Relaxed structures: WCo8

Films of WCo8 with (001) faces were cut to different thicknesses. Each has the bulk's composition, and bare surfaces. The in-plane lattice was held at the bulk's, and all atoms relaxed.

The (001) surface of WCo8 (I4/mmm), 3.5 Å film, spin-polarized, relaxed in PBEsol:
18
Lattice="7.446 0 0 0 7.446 0 0 0 14.7483" pbc="T T F"
Co 3.723 1.222 6.606
Co 1.271 1.271 6.569
Co 6.175 1.271 6.569
Co 1.222 3.723 6.606
W 3.723 3.723 6.613
Co 6.224 3.723 6.606
Co 1.271 6.175 6.569
Co 3.723 6.224 6.606
Co 6.175 6.175 6.569
W 0 0 8.135
Co 2.501 0 8.143
Co 4.945 0 8.143
Co 0 2.501 8.143
Co 0 4.945 8.143
Co 2.452 2.452 8.179
Co 4.994 2.452 8.179
Co 2.452 4.994 8.179
Co 4.994 4.994 8.179

The (001) surface of WCo8 (I4/mmm), 5.2 Å film, spin-polarized, relaxed in PBEsol:
27
Lattice="7.446 0 0 0 7.446 0 0 0 16.4966" pbc="T T F"
Co 1.273 1.273 6.494
Co 6.173 1.273 6.494
W 3.723 3.723 6.542
Co 1.273 6.173 6.494
Co 6.173 6.173 6.494
Co 3.723 1.216 6.577
Co 1.216 3.723 6.577
Co 6.23 3.723 6.577
Co 3.723 6.23 6.577
W 0 0 8.248
Co 2.496 0 8.248
Co 4.95 0 8.248
Co 0 2.496 8.248
Co 2.473 2.473 8.248
Co 4.973 2.473 8.248
Co 0 4.95 8.248
Co 2.473 4.973 8.248
Co 4.973 4.973 8.248
Co 3.723 1.216 9.92
Co 1.216 3.723 9.92
Co 6.23 3.723 9.92
Co 3.723 6.23 9.92
Co 1.273 1.273 10.002
Co 6.173 1.273 10.002
W 3.723 3.723 9.954
Co 1.273 6.173 10.002
Co 6.173 6.173 10.002

The (001) surface of WCo8 (I4/mmm), 7.0 Å film, spin-polarized, relaxed in PBEsol:
36
Lattice="7.446 0 0 0 7.446 0 0 0 18.2449" pbc="T T F"
Co 1.274 1.274 6.521
Co 6.172 1.274 6.521
Co 1.274 6.172 6.521
Co 6.172 6.172 6.521
Co 3.723 1.203 6.591
Co 1.203 3.723 6.591
W 3.723 3.723 6.599
Co 6.243 3.723 6.591
Co 3.723 6.243 6.591
W 0 0 8.237
Co 2.496 0 8.234
Co 4.95 0 8.234
Co 0 2.496 8.234
Co 2.456 2.456 8.208
Co 4.99 2.456 8.208
Co 0 4.95 8.234
Co 2.456 4.99 8.208
Co 4.99 4.99 8.208
Co 3.723 1.227 10.011
Co 1.267 1.267 10.037
Co 6.179 1.267 10.037
Co 1.227 3.723 10.011
W 3.723 3.723 10.008
Co 6.219 3.723 10.011
Co 1.267 6.179 10.037
Co 3.723 6.219 10.011
Co 6.179 6.179 10.037
W 0 0 11.645
Co 2.52 0 11.654
Co 4.926 0 11.654
Co 2.449 2.449 11.724
Co 4.997 2.449 11.724
Co 0 2.52 11.654
Co 0 4.926 11.654
Co 2.449 4.997 11.724
Co 4.997 4.997 11.724
